Relaxed structures: Lu2Rh5B4

In Lu2Rh5B4, every Rh atom was replaced by Pd or Ir. Each began in the structure of Lu2Rh5B4, and the atoms and the lattice relaxed within its symmetry.

Lu2Rh5B4 (Fmmm), relaxed in SOGGA11 (VASP):
{"group": "Fmmm", "cell": {"a": 5.416, "b": 9.668, "c": 11.32}, "sites": [["B", "16m", 0, 0.1543, 0.1341], ["Lu", "8i", 0, 0, 0.358], ["Rh", "4a", 0, 0, 0], ["Rh", "8e", 0.25, 0.25, 0], ["Rh", "8f", 0.25, 0.25, 0.25]]}

Lu2Rh5B4 (Fmmm), relaxed in r2SCAN+SOC (our DFT code):
{"group": "Fmmm", "cell": {"a": 5.388, "b": 9.543, "c": 11.271}, "sites": [["B", "16m", 0, 0.1529, 0.1344], ["Lu", "8i", 0, 0, 0.3588], ["Rh", "4a", 0, 0, 0], ["Rh", "8e", 0.25, 0.25, 0], ["Rh", "8f", 0.25, 0.25, 0.25]]}

Lu2Rh5B4 (Fmmm), relaxed in HSE06 (our DFT code):
{"group": "Fmmm", "cell": {"a": 5.39, "b": 9.534, "c": 11.223}, "sites": [["B", "16m", 0, 0.1552, 0.133], ["Lu", "8i", 0, 0, 0.3581], ["Rh", "4a", 0, 0, 0], ["Rh", "8e", 0.25, 0.25, 0], ["Rh", "8f", 0.25, 0.25, 0.25]]}

Lu2Rh5B4 (Fmmm), relaxed in HSEsol+SOC (our DFT code):
{"group": "Fmmm", "cell": {"a": 5.352, "b": 9.451, "c": 11.162}, "sites": [["B", "16m", 0, 0.1543, 0.1335], ["Lu", "8i", 0, 0, 0.3588], ["Rh", "4a", 0, 0, 0], ["Rh", "8e", 0.25, 0.25, 0], ["Rh", "8f", 0.25, 0.25, 0.25]]}

Lu2Pd5B4 (Fmmm), unstable to distortion according to a learned potential, relaxed in PBEsol (our DFT code):
{"group": "Fmmm", "cell": {"a": 5.304, "b": 9.183, "c": 11.865}, "sites": [["B", "16m", 0, 0.0951, 0.1637], ["Lu", "8i", 0, 0, 0.3633], ["Pd", "4a", 0, 0, 0], ["Pd", "8e", 0.25, 0.25, 0], ["Pd", "8f", 0.25, 0.25, 0.25]]}

Lu2Pd5B4 (Fmmm), unstable to distortion according to a learned potential, relaxed in SOGGA11 (VASP):
{"group": "Fmmm", "cell": {"a": 5.424, "b": 9.257, "c": 12.221}, "sites": [["B", "16m", 0, 0.0929, 0.1637], ["Lu", "8i", 0, 0, 0.3633], ["Pd", "4a", 0, 0, 0], ["Pd", "8e", 0.25, 0.25, 0], ["Pd", "8f", 0.25, 0.25, 0.25]]}

Lu2Pd5B4 (Fmmm), unstable to distortion according to a learned potential, relaxed in r2SCAN+SOC (our DFT code):
{"group": "Fmmm", "cell": {"a": 5.342, "b": 9.24, "c": 11.979}, "sites": [["B", "16m", 0, 0.093, 0.1649], ["Lu", "8i", 0, 0, 0.3628], ["Pd", "4a", 0, 0, 0], ["Pd", "8e", 0.25, 0.25, 0], ["Pd", "8f", 0.25, 0.25, 0.25]]}

Lu2Pd5B4 (Fmmm), unstable to distortion according to a learned potential, relaxed in HSE06 (our DFT code):
{"group": "Fmmm", "cell": {"a": 5.363, "b": 9.221, "c": 11.997}, "sites": [["B", "16m", 0, 0.0926, 0.1649], ["Lu", "8i", 0, 0, 0.3626], ["Pd", "4a", 0, 0, 0], ["Pd", "8e", 0.25, 0.25, 0], ["Pd", "8f", 0.25, 0.25, 0.25]]}

Lu2Pd5B4 (Fmmm), unstable to distortion according to a learned potential, relaxed in HSEsol+SOC (our DFT code):
{"group": "Fmmm", "cell": {"a": 5.307, "b": 9.158, "c": 11.867}, "sites": [["B", "16m", 0, 0.0941, 0.1642], ["Lu", "8i", 0, 0, 0.3632], ["Pd", "4a", 0, 0, 0], ["Pd", "8e", 0.25, 0.25, 0], ["Pd", "8f", 0.25, 0.25, 0.25]]}

Lu2Ir5B4 (Fmmm), relaxed in PBEsol (our DFT code):
{"group": "Fmmm", "cell": {"a": 5.42, "b": 9.545, "c": 11.313}, "sites": [["B", "16m", 0, 0.152, 0.135], ["Ir", "4a", 0, 0, 0], ["Ir", "8e", 0.25, 0.25, 0], ["Ir", "8f", 0.25, 0.25, 0.25], ["Lu", "8i", 0, 0, 0.3614]]}

Lu2Ir5B4 (Fmmm), relaxed in SOGGA11 (VASP):
{"group": "Fmmm", "cell": {"a": 5.485, "b": 9.674, "c": 11.484}, "sites": [["B", "16m", 0, 0.1534, 0.1341], ["Ir", "4a", 0, 0, 0], ["Ir", "8e", 0.25, 0.25, 0], ["Ir", "8f", 0.25, 0.25, 0.25], ["Lu", "8i", 0, 0, 0.3611]]}

Lu2Ir5B4 (Fmmm), relaxed in r2SCAN+SOC (our DFT code):
{"group": "Fmmm", "cell": {"a": 5.44, "b": 9.578, "c": 11.358}, "sites": [["B", "16m", 0, 0.1528, 0.1347], ["Ir", "4a", 0, 0, 0], ["Ir", "8e", 0.25, 0.25, 0], ["Ir", "8f", 0.25, 0.25, 0.25], ["Lu", "8i", 0, 0, 0.3617]]}

Lu2Ir5B4 (Fmmm), relaxed in HSE06 (our DFT code):
{"group": "Fmmm", "cell": {"a": 5.444, "b": 9.581, "c": 11.32}, "sites": [["B", "16m", 0, 0.1547, 0.1336], ["Ir", "4a", 0, 0, 0], ["Ir", "8e", 0.25, 0.25, 0], ["Ir", "8f", 0.25, 0.25, 0.25], ["Lu", "8i", 0, 0, 0.3615]]}

Lu2Ir5B4 (Fmmm), relaxed in HSEsol+SOC (our DFT code):
{"group": "Fmmm", "cell": {"a": 5.404, "b": 9.509, "c": 11.263}, "sites": [["B", "16m", 0, 0.1533, 0.1343], ["Ir", "4a", 0, 0, 0], ["Ir", "8e", 0.25, 0.25, 0], ["Ir", "8f", 0.25, 0.25, 0.25], ["Lu", "8i", 0, 0, 0.3618]]}
